Monoclinic In2NbSbO8 from first principles

In2NbSbO8 was built from Al2NbSbO8 (Cm; itself made from CoNbO4 by substitution) by replacing Al by In.

How was it computed?
The DFT code relaxed the cell in r2SCAN, with the DFT code's soft PAW datasets, plane waves to 500 eV, Gaussian smearing of 0.02 eV. That geometry also served for the hybrid PBE0. A copy was also relaxed with PBEsol.

Computing times, on virtual CPUs of a shared Intel Xeon (Granite Rapids) server
Method | k-points | One run
r2SCAN | 7×7×4 | 2.7 min on 2 CPUs
PBEsol | 7×7×4 | 2.9 min on 1 CPU
r2SCAN+D3(BJ) | 7×7×4 | 3.4 min on 1 CPU
PBE0 | 4×4×2 | 6.3 min on 1 CPU
One run is the wall time to compute the 12-atom cell from scratch, at fixed geometry with those k-points, plus any analysis of its bands, orbitals and charges, which differs between methods.

What does the calculation predict?
Property | r2SCAN | PBE0 | PBEsol
Band gap (eV) | 2.57 | 4.37 | 1.88
Formation energy (eV/atom) | −2.015 | n/a | −1.843
Volume per atom (Å³) | 14.21 | n/a | 14.23
Mean static permittivity | 26.6 | n/a | 30.5
Bulk modulus (GPa) | n/a | n/a | 153

In r2SCAN the gap is indirect; the valence edge is mainly O p; the conduction edge is mainly In s, Sb s and O s.

What is known of its stability?
At 0 K, r2SCAN finds no imaginary vibration at the zone centre, though the machine-learned potential MACE-MPA-0 finds it unstable, with imaginary vibration at the zone centre (down to 58i cm⁻¹).

Where are the atoms?
Monoclinic, Cm (No. 8), with a = 13.148 Å, b = 3.919 Å, c = 6.917 Å, β = 106.9°
O 2a (0.9463, 0, 0.123), 2a (0.0545, 0, 0.884), 2a (0.7530, 0, 0.856), 2a (0.1260, 0, 0.484), 2a (0.6275, 0, 0.187), 2a (0.8730, 0, 0.519), 2a (0.2472, 0, 0.157), 2a (0.3722, 0, 0.803)
In 2a (0.8067, 0, 0.208), 2a (0.1934, 0, 0.785)
Nb 2a (0.9000, 0, 0.789)
Sb 2a (0.1002, 0, 0.204)